Crystal record: Zn8SnGe3O16 (Cm)

Zn8SnGe3O16 was built from Zn2SiO4 (Imma) by replacing Si by Ge, then replacing 25% of the Ge by Sn in an ordered pattern.

The geometry is from HSE06 (420 eV cutoff) under symmetry constraints. Values from r2SCAN and the machine-learned potential MACE-MPA-0 follow a separate relaxation.

Computing times, on virtual CPUs of a shared AMD EPYC server
Method | k-points | One run
HSE06 | 4×4×4 | 1.9 min on 6 CPUs
r2SCAN | 4×4×4 | 3.5 min on 1 CPU
r2SCAN+D3(BJ) | 4×4×4 | 77 s on 2 CPUs
MACE-MPA-0 | n/a | under 1 s on 1 CPU
One run is the wall time to compute the 28-atom cell from scratch, at fixed geometry with those k-points, plus any analysis of its bands, orbitals and charges, which differs between methods.

data_Zn8SnGe3O16
_symmetry_space_group_name_H-M 'Cm'
_symmetry_Int_Tables_number 8
_cell_length_a 14.707
_cell_length_b 5.92
_cell_length_c 8.57
_cell_angle_alpha 90
_cell_angle_beta 125.34
_cell_angle_gamma 90
loop_
_atom_site_label
_atom_site_fract_x
_atom_site_fract_y
_atom_site_fract_z
O1 0.2598 0 0.5232
O2 0.7491 0 0.4734
O3 0.2505 0 0.0343
O4 0.7506 0 0.9739
O5 0.9885 0 0.2242
O6 0.9963 0 0.7436
O7 0.5014 0 0.7582
O8 0.5051 0 0.2531
O9 0.1238 0.2655 0.6311
O10 0.3799 0.2548 0.3832
O11 0.375 0.246 0.8691
O12 0.1235 0.25 0.129
Sn1 0.1142 0 0.4912
Ge1 0.8811 0 0.5009
Ge2 0.3846 0 0.7646
Ge3 0.6183 0 0.2351
Zn1 0.9971 0 0.991
Zn2 0.4989 0 0.505
Zn3 0.2526 0 0.2738
Zn4 0.7503 0 0.7313
Zn5 0.1305 0.253 0.8838
Zn6 0.3682 0.2485 0.1155

At 0 K, PBEsol in a DFT program finds no imaginary vibration at the zone centre.

Property | HSE06 | r2SCAN | MACE-MPA-0
Band gap (eV) | 2.65 | 1.40 | n/a
Formation energy (eV/atom) | −1.552 | −1.671 | −1.614
Volume per atom (Å³) | 10.87 | 10.81 | 11.33
Bulk modulus (GPa) | n/a | n/a | 147

In HSE06 the gap is indirect.